Relaxed structures: Pd4As

Films of Pd4As with (001) faces were cut to different thicknesses. Each has the bulk's composition, and bare surfaces. The in-plane lattice was held at the bulk's, and all atoms relaxed.

The (001) surface of Pd4As (P-421c), 5.7 Å film, relaxed in r2SCAN:
10
Lattice="5.2062 0 0 0 5.2062 0 0 0 17.5776" pbc="T T F"
Pd 0.658 1.397 6.632
Pd 4.548 3.809 6.632
As 2.603 2.603 7.29
Pd 3.783 0.701 8.221
Pd 1.424 4.505 8.221
Pd 1.18 1.902 9.356
Pd 4.027 3.304 9.356
As 0 0 10.288
Pd 3.261 1.206 10.946
Pd 1.945 4 10.946

The (001) surface of Pd4As (P-421c), 5.7 Å film, relaxed in PBEsol:
10
Lattice="5.1618 0 0 0 5.1618 0 0 0 17.5776" pbc="T T F"
Pd 0.627 1.369 6.655
Pd 4.534 3.793 6.655
As 2.581 2.581 7.272
Pd 3.749 0.692 8.246
Pd 1.413 4.47 8.246
Pd 1.168 1.889 9.331
Pd 3.994 3.273 9.331
As 0 0 10.305
Pd 3.208 1.212 10.923
Pd 1.953 3.95 10.923

The (001) surface of Pd4As (P-421c), 8.5 Å film, relaxed in r2SCAN:
15
Lattice="5.2062 0 0 0 5.2062 0 0 0 20.4097" pbc="T T F"
Pd 0.643 1.401 6.627
Pd 4.563 3.805 6.627
As 2.603 2.603 7.249
Pd 3.764 0.698 8.212
Pd 1.442 4.508 8.212
Pd 1.239 1.939 9.323
Pd 3.967 3.268 9.323
As 0 0 10.205
Pd 3.268 1.239 11.087
Pd 1.939 3.967 11.087
Pd 0.698 1.442 12.197
Pd 4.508 3.764 12.197
As 2.603 2.603 13.161
Pd 3.805 0.643 13.782
Pd 1.401 4.563 13.782

The (001) surface of Pd4As (P-421c), 8.5 Å film, relaxed in PBEsol:
15
Lattice="5.1618 0 0 0 5.1618 0 0 0 20.4097" pbc="T T F"
Pd 0.611 1.372 6.67
Pd 4.551 3.79 6.67
As 2.581 2.581 7.242
Pd 3.725 0.686 8.246
Pd 1.437 4.476 8.246
Pd 1.231 1.933 9.324
Pd 3.931 3.229 9.324
As 0 0 10.205
Pd 3.229 1.231 11.086
Pd 1.933 3.931 11.086
Pd 0.686 1.437 12.163
Pd 4.476 3.725 12.163
As 2.581 2.581 13.168
Pd 3.79 0.611 13.739
Pd 1.372 4.551 13.739
